Monoclinic In2Ga4AsP3BiSb from first principles

In2Ga4AsP3BiSb was modelled from InAl2P2Sb (Imm2; itself made from AlP by substitution) by replacing 25% of the P by As in an ordered pattern, then replacing Al by Ga, then replacing 50% of the Sb by Bi in an ordered pattern.

How was it computed?
We optimised the atoms and lattice with plane-wave r2SCAN in our DFT code, keeping the symmetry. For comparison we relaxed it with PBEsol (our DFT code), the machine-learned potential PET-OMAD-S and MS0 (VASP).

Computing times, on virtual CPUs of a shared AMD EPYC server
Method | k-points | One run
r2SCAN (our DFT code) | 5×5×5 | 3.7 min on 1 CPU
PBEsol (our DFT code) | 5×5×5 | 2.5 min on 1 CPU
r2SCAN+rVV10 (our DFT code) | 5×5×5 | 2.3 min on 1 CPU
MS0 (VASP) | 5×5×5 | not given
HSE06 (our DFT code) | 5×5×5 | 3.1 min on 8 CPUs
HISS (our DFT code) | 5×5×5 | 2.5 min on 8 CPUs
PET-OMAD-S | n/a | under 1 s on 1 CPU
One run is the wall time to compute the 12-atom cell from scratch, at fixed geometry with those k-points, plus any analysis of its bands, orbitals and charges, which differs between methods.

The formation energy's elemental references include orthorhombic P. MS0 is the first meta-GGA “made simple”. The density of states is a broadened average over interpolated bands, and can be 20% or more from the value at the Fermi level itself.

Where are the atoms?
Monoclinic, C2 (No. 5), with a = 5.863 Å, b = 17.846 Å, c = 5.866 Å, β = 90.6°
Ga 4c (0.246, 0.2443, 0.247), 4c (0.246, 0.1004, 0.751)
As 2b (0, 0.8194, 1/2)
P 2a (0, 0.3172, 0), 2b (0, 0.1730, 1/2), 2a (0, 0.6728, 0)
In 4c (0.252, 0.9044, 0.239)
Bi 2b (0, 0.5089, 1/2)
Sb 2a (0, 0.0106, 0)

What does the calculation predict?
Method | Formation energy (eV/atom) | Volume per atom (Å³) | Bulk modulus (GPa) | Density of states within 0.4 eV of E_F (states/eV per atom)
r2SCAN | −0.264 | 25.57 | n/a | 0.05
PBEsol | −0.144 | 25.30 | n/a | 0.08
PET-OMAD-S | −0.159 | 25.22 | 58 | n/a
MS0 | −0.173 | 25.60 | n/a | 0.05

It has no band gap in r2SCAN.

What is known of its stability?
At 0 K, r2SCAN finds no imaginary vibration at the zone centre.